Relaxed structures: KAg3Te2

Films of KAg3Te2 with (110) faces were cut to different thicknesses. Each has the bulk's composition, and bare surfaces. The in-plane lattice was held at the bulk's, and all atoms relaxed.

The (110) surface of KAg3Te2 (C2/m), 4.3 Å film, relaxed in r2SCAN (VASP):
12
Lattice="9.1871 -0.0124 0 -3.5236 8.3146 0 0 0 16.8247" pbc="T T F"
K 3.664 7.59 6.571
Te -2.001 8.093 6.6
Ag 3.479 1.477 7.23
Te 5.68 2.936 7.406
Ag -1.453 5.693 7.774
Ag 0.646 1.912 8.022
Ag 5.019 5.126 8.803
Ag 7.118 1.345 9.051
Te -0.015 4.102 9.418
Ag 2.186 5.56 9.595
Te 4.143 7.26 10.225
K -1.522 7.763 10.254

The (110) surface of KAg3Te2 (C2/m), 4.3 Å film, relaxed in PBEsol (VASP):
12
Lattice="9.0619 0 0 -3.4646 8.1462 0 0 0 16.8247" pbc="T T F"
Te -1.889 7.903 6.548
K 3.647 7.512 6.675
Ag 3.488 1.462 7.218
Te 5.655 2.931 7.479
Ag -1.595 5.457 7.685
Ag 0.713 1.855 7.955
Ag 4.884 5.052 8.869
Ag 7.192 1.449 9.14
Te -0.058 3.975 9.346
Ag 2.109 5.445 9.606
K -1.514 7.541 10.15
Te 4.022 7.15 10.277

The (110) surface of KAg3Te2 (C2/m), 13.0 Å film, relaxed in r2SCAN (VASP):
36
Lattice="9.1871 -0.0124 0 -3.5236 8.3146 0 0 0 25.4638" pbc="T T F"
K -0.491 1.89 6.791
Te 5.34 3.211 6.799
Ag 3.544 1.289 6.958
Ag 3.168 4.404 7.985
Ag 1.021 6.862 8.14
Te 3.72 7.297 8.136
Te -1.52 7.835 8.197
Ag 5.625 1.2 8.857
Te 0.779 3.916 9.488
Ag 2.835 2.039 9.634
K 6.3 4.914 9.721
Ag 2.645 6.031 10.398
Ag 0.059 7.832 10.71
K 8.723 0.677 10.993
Te 5.129 1.846 11.592
Ag 2.973 3.556 12.104
Ag 0.569 5.088 12.172
Te -1.673 6.641 12.596
Te 3.818 6.183 12.868
Ag 1.576 7.735 13.292
Ag 2.696 0.953 13.36
Te 0.539 2.663 13.872
K 6.133 3.82 14.471
Ag 2.086 4.992 14.754
Ag -0.5 6.793 15.066
K 5.032 7.897 15.743
Ag 2.834 2.47 15.83
Te 4.89 0.593 15.975
Ag 0.044 3.309 16.607
Te 3.665 4.988 17.266
Te -1.575 5.527 17.328
Ag 1.124 5.962 17.324
Ag 2.501 0.105 17.479
Ag 2.124 3.22 18.506
Te 0.329 1.298 18.665
K 6.159 2.618 18.673

The (110) surface of KAg3Te2 (C2/m), 13.0 Å film, relaxed in PBEsol (VASP):
36
Lattice="9.0619 0 0 -3.4646 8.1462 0 0 0 25.4638" pbc="T T F"
K -0.48 1.89 6.902
Te 5.208 3.088 6.914
Ag 3.48 1.139 7.023
Ag 3.101 4.352 8.068
Ag 0.987 6.597 8.209
Te 3.679 7.144 8.154
Te -1.539 7.611 8.305
Ag 5.484 1.083 8.96
Ag 2.782 1.984 9.64
Te 0.771 3.875 9.573
K 6.149 4.755 9.814
Ag 2.625 6.016 10.464
Ag 0.054 7.642 10.739
K 8.596 0.699 10.998
Te 5.04 1.786 11.633
Ag 2.907 3.496 12.083
Ag 0.547 5.027 12.2
Te -1.714 6.52 12.596
Te 3.846 6.054 12.867
Ag 1.585 7.546 13.264
Ag 2.69 0.932 13.381
Te 0.557 2.641 13.83
K 6.064 3.728 14.466
Ag 2.078 4.931 14.724
Ag -0.492 6.558 15
K 5.046 7.819 15.65
Ag 2.815 2.444 15.824
Te 4.826 0.553 15.891
Ag 0.113 3.344 16.504
Te 3.671 4.963 17.159
Te -1.547 5.43 17.31
Ag 1.146 5.977 17.255
Ag 2.496 0.076 17.396
Ag 2.118 3.288 18.44
Te 0.389 1.34 18.549
K 6.077 2.537 18.562
